Relaxed structures: AlBAs2

Hydrostatic pressure was applied to AlBAs2. The atoms and the lattice relaxed at each pressure.

AlBAs2 (R3m), relaxed in PBEsol (GPAW):
{"group": "R3m", "cell": {"a": 3.677, "c": 18.62}, "sites": [["Al", "3a", 0, 0, 0.0014], ["As", "3a", 0, 0, 0.1338], ["As", "3a", 0, 0, 0.613], ["B", "3a", 0, 0, 0.5018]]}

AlBAs2 (R3m), relaxed in PBE+D3(BJ) (Quantum ESPRESSO):
{"group": "R3m", "cell": {"a": 3.679, "c": 18.582}, "sites": [["Al", "3a", 0, 0, 0.0013], ["As", "3a", 0, 0, 0.1335], ["As", "3a", 0, 0, 0.6134], ["B", "3a", 0, 0, 0.5018]]}

AlBAs2 (R3m), relaxed in TPSS (VASP):
{"group": "R3m", "cell": {"a": 3.711, "c": 18.682}, "sites": [["Al", "3a", 0, 0, 0.0009], ["As", "3a", 0, 0, 0.1334], ["As", "3a", 0, 0, 0.6137], ["B", "3a", 0, 0, 0.502]]}

AlBAs2 (R3m), at 5 GPa, relaxed in PBEsol (GPAW):
{"group": "R3m", "cell": {"a": 3.608, "c": 18.394}, "sites": [["Al", "3a", 0, 0, 0.9978], ["As", "3a", 0, 0, 0.3874], ["As", "3a", 0, 0, 0.8661], ["B", "3a", 0, 0, 0.4987]]}

AlBAs2 (R3m), at 5 GPa, relaxed in PBE+D3(BJ) (Quantum ESPRESSO):
{"group": "R3m", "cell": {"a": 3.607, "c": 18.354}, "sites": [["Al", "3a", 0, 0, 0.9978], ["As", "3a", 0, 0, 0.3871], ["As", "3a", 0, 0, 0.8663], ["B", "3a", 0, 0, 0.4987]]}

AlBAs2 (R3m), at 5 GPa, relaxed in TPSS (VASP):
{"group": "R3m", "cell": {"a": 3.637, "c": 18.445}, "sites": [["Al", "3a", 0, 0, 0.9983], ["As", "3a", 0, 0, 0.3867], ["As", "3a", 0, 0, 0.8665], ["B", "3a", 0, 0, 0.4985]]}

AlBAs2 (R3m), at 10 GPa, relaxed in PBEsol (GPAW):
{"group": "R3m", "cell": {"a": 3.545, "c": 18.241}, "sites": [["Al", "3a", 0, 0, 0.9969], ["As", "3a", 0, 0, 0.388], ["As", "3a", 0, 0, 0.866], ["B", "3a", 0, 0, 0.4991]]}

AlBAs2 (R3m), at 10 GPa, relaxed in PBE+D3(BJ) (Quantum ESPRESSO):
{"group": "R3m", "cell": {"a": 3.549, "c": 18.172}, "sites": [["Al", "3a", 0, 0, 0.0029], ["As", "3a", 0, 0, 0.1338], ["As", "3a", 0, 0, 0.6125], ["B", "3a", 0, 0, 0.5009]]}

AlBAs2 (R3m), at 10 GPa, relaxed in TPSS (VASP):
{"group": "R3m", "cell": {"a": 3.577, "c": 18.254}, "sites": [["Al", "3a", 0, 0, 0.0024], ["As", "3a", 0, 0, 0.1336], ["As", "3a", 0, 0, 0.6128], ["B", "3a", 0, 0, 0.5011]]}

AlBAs2 (R3m), at 15 GPa, relaxed in PBEsol (GPAW):
{"group": "R3m", "cell": {"a": 3.495, "c": 18.092}, "sites": [["Al", "3a", 0, 0, 0.9963], ["As", "3a", 0, 0, 0.3884], ["As", "3a", 0, 0, 0.8659], ["B", "3a", 0, 0, 0.4994]]}

AlBAs2 (R3m), at 15 GPa, relaxed in PBE+D3(BJ) (Quantum ESPRESSO):
{"group": "R3m", "cell": {"a": 3.494, "c": 18.051}, "sites": [["Al", "3a", 0, 0, 0.0037], ["As", "3a", 0, 0, 0.1339], ["As", "3a", 0, 0, 0.6119], ["B", "3a", 0, 0, 0.5006]]}

AlBAs2 (R3m), at 15 GPa, relaxed in TPSS (VASP):
{"group": "R3m", "cell": {"a": 3.524, "c": 18.105}, "sites": [["Al", "3a", 0, 0, 0.9969], ["As", "3a", 0, 0, 0.3876], ["As", "3a", 0, 0, 0.8662], ["B", "3a", 0, 0, 0.4992]]}

AlBAs2 (R3m), at 20 GPa, relaxed in PBEsol (GPAW):
{"group": "R3m", "cell": {"a": 3.417, "c": 18.18}, "sites": [["Al", "3a", 0, 0, 0.9944], ["As", "3a", 0, 0, 0.3901], ["As", "3a", 0, 0, 0.866], ["B", "3a", 0, 0, 0.4995]]}

AlBAs2 (R3m), at 20 GPa, relaxed in PBE+D3(BJ) (Quantum ESPRESSO):
{"group": "R3m", "cell": {"a": 3.446, "c": 17.94}, "sites": [["Al", "3a", 0, 0, 0.9957], ["As", "3a", 0, 0, 0.3886], ["As", "3a", 0, 0, 0.8661], ["B", "3a", 0, 0, 0.4996]]}

AlBAs2 (R3m), at 20 GPa, relaxed in TPSS (VASP):
{"group": "R3m", "cell": {"a": 3.474, "c": 18.002}, "sites": [["Al", "3a", 0, 0, 0.9961], ["As", "3a", 0, 0, 0.3882], ["As", "3a", 0, 0, 0.8662], ["B", "3a", 0, 0, 0.4994]]}
